Co5IrNi3 (P31m)

This crystal was derived from Ir2Ni (P-3m1) by replacing 83.3% of the Ir by Co in an ordered pattern.

How was it computed?
Our DFT code relaxed the cell in r2SCAN, with our DFT code's soft PAW datasets, plane waves to 500 eV, Gaussian smearing of 0.1 eV. That geometry also served for PBEsol+SOC (VASP). A copy was also relaxed with PBEsol (our DFT code).

Computing times, on virtual CPUs of a shared AMD EPYC server
Method | k-points | One run
r2SCAN (our DFT code) | 8×8×5 | 1.8 min on 1 CPU
PBEsol (our DFT code) | 8×8×5 | 79 s on 1 CPU
PBEsol+SOC (VASP) | 8×8×5 | not given
PBEsol+DMFT (w2dynamics) | 10×10×6 | not given
One run is the wall time to compute the 9-atom cell from scratch, at fixed geometry with those k-points, plus any analysis of its bands, orbitals and charges, which differs between methods. DMFT's k-points and times are for primitive cells, which can have fewer atoms, and one run covers its bands and all the iterations of its loop.

r2SCAN tends to overstate a metal's moments. The density of states is a broadened average over interpolated bands, and can be 20% or more from the value at the Fermi level itself. Bulk Co5IrNi3 was computed with parallel spins. At its relaxed geometry under PBEsol, the lower of two antiparallel starts ends about 20 meV per magnetic atom higher, and no other order was tried.

Where are the atoms?
The crystal is trigonal, P31m (No. 157), with a = 4.343 Å, c = 6.153 Å. Its sites are Ni 3c (0, 0.6632, 0.995); Co 2b (1/3, 2/3, 0.337), 3c (0, 0.3372, 0.669); Ir 1a (0, 0, 0.334).

What does the calculation predict?
Formation energy (eV/atom): r2SCAN gives 0.006, PBEsol gives 0.022
Spin moment per atom (μB): r2SCAN gives 1.35, PBEsol gives 1.11, PBEsol+SOC gives 1.13
Volume per atom (Å³): r2SCAN gives 11.17, PBEsol gives 10.87
Bulk modulus (GPa): PBEsol gives 240
Density of states within 0.4 eV of E_F (states/eV per atom): r2SCAN gives 0.94, PBEsol gives 1.29, PBEsol+SOC gives 1.32

It has no band gap in r2SCAN, and the states at the Fermi level are mainly Co d and Ni d. The machine-learned potential PET-OMat-S disagrees on the bulk modulus, giving 162 GPa. Dynamical mean-field theory (PBEsol+DMFT in w2dynamics; U = 7.3 eV and J = 0.88 eV on Co d; U = 8.5 eV and J = 0.93 eV on Ni d) describes the paramagnet at 600 K. Such results depend on U and J. The paramagnet is a Fermi liquid. It has a mass enhancement of 2.2 and unscreened d moments of up to 0.9 μB.

What is known of its stability?
At 0 K, r2SCAN finds no imaginary vibration at the zone centre.